Computed properties of LaFeSnN (P4/nmm)

LaFeSnN was built from LaCoGeN (P4/nmm) by replacing Ge by Sn, then replacing Co by Fe.

Method
The geometry is from r2SCAN (VASP, 520 eV cutoff) under symmetry constraints. Single-point runs followed with the hybrid HSE06 (VASP) and SOGGA11 (VASP). Values from PBEsol (VASP) follow a separate relaxation.

Computing times, on virtual CPUs of a shared Intel Xeon server
Method | k-points | One run
r2SCAN (VASP) | 10×10×4 | not given
r2SCAN (GPAW) | 10×10×4 | 59 min on 8 CPUs
PBEsol (VASP) | 10×10×4 | not given
SOGGA11 (VASP) | 10×10×4 | not given
HSE06 (VASP) | 5×5×2 | not given
One run is the wall time to compute the 8-atom cell from scratch, at fixed geometry with those k-points, plus any analysis of its bands, orbitals and charges, which differs between methods.

r2SCAN tends to overstate a metal's moments. SOGGA11 is a GGA of the Minnesota family, which keeps the gradient expansion to second order and was otherwise fitted to molecules. The density of states is a broadened average over interpolated bands, and can be 20% or more from the value at the Fermi level itself. The spins were started parallel.

Structure
{"space_group": "P4/nmm (No. 129, origin choice 1)", "abc_angstrom": [3.871, 3.871, 9.929], "angles": [90, 90, 90], "sites": [["N", "2c", 0, 0.5, 0.3915], ["Fe", "2a", 0, 0, 0], ["Sn", "2c", 0, 0.5, 0.1732], ["La", "2c", 0.5, 0, 0.3695]]}

Stability
In r2SCAN an antiparallel order lies 4 meV per Fe atom lower.

Properties
Method | Formation energy (eV/atom) | Spin moment per atom (μB) | Volume per atom (Å³) | Density of states within 0.4 eV of E_F (states/eV per atom)
r2SCAN | −0.629 | 0.61 | 18.60 | 0.32
HSE06 | n/a | 0.68 | n/a | n/a
PBEsol | −0.599 | 0.52 | 17.82 | 0.46
SOGGA11 | n/a | 0.52 | n/a | 0.50

It has no band gap in r2SCAN.